Computed properties of CaScAu2Pb2 (P-3m1)

CaScAu2Pb2 was built from CaScCu2Ge2 (P-3m1) by replacing Ge by Pb, then replacing Cu by Au.

We optimised the atoms and lattice with plane-wave r2SCAN in our DFT code, keeping the symmetry. For comparison we relaxed it with the hybrid HSE06 (our DFT code), PBEsol (our DFT code) and the machine-learned potential PET-OMat-S.

Computing times, on virtual CPUs of a shared AMD EPYC server
Method | k-points | One run
r2SCAN (our DFT code) | 10×10×6 | 57 s on 1 CPU
PBEsol (our DFT code) | 10×10×6 | 41 s on 1 CPU
r2SCAN+rVV10 (our DFT code) | 10×10×6 | 42 s on 1 CPU
mBEEF (VASP) | 10×10×6 | not given
HSE06 (our DFT code) | 8×8×5 | 60 s on 6 CPUs
PET-OMat-S | n/a | under 1 s on 1 CPU
One run is the wall time to compute the 6-atom cell from scratch, at fixed geometry with those k-points, plus any analysis of its bands, orbitals and charges, which differs between methods.

HSE06 tends to make a metal's bands too wide and its moments too large, so a GGA is often nearer to measurement. The density of states is a broadened average over interpolated bands, and can be 20% or more from the value at the Fermi level itself.

Property | r2SCAN | HSE06 | PBEsol | PET-OMat-S
Formation energy (eV/atom) | −0.574 | −0.536 | −0.517 | −0.494
Volume per atom (Å³) | 24.37 | 24.26 | 23.30 | 24.83
Bulk modulus (GPa) | n/a | n/a | 59 | 47
Density of states at E_F (states/eV per atom) | 0.47 | 0.46 | 0.56 | n/a
Shear modulus (GPa) | n/a | n/a | 17 | 16
Debye temperature from elasticity (K) | n/a | n/a | 150 | 144
Highest phonon at Γ (cm⁻¹) | 183 | 199 | 204 | 177

It has no band gap in r2SCAN. It has none in HSE06 either.

At 0 K, r2SCAN finds no imaginary vibration at the zone centre.

The crystal is trigonal (P-3m1). Its primitive cell in extended XYZ format, in Å:
6
Lattice="-2.3444 4.0606 0 -2.3444 -4.0606 0 0 0 7.6786" pbc="T T T"
Ca 0 0 0
Sc 0 0 3.839
Au -2.344 -1.354 2.636
Au -2.344 1.354 5.042
Pb -2.344 -1.354 5.832
Pb -2.344 1.354 1.847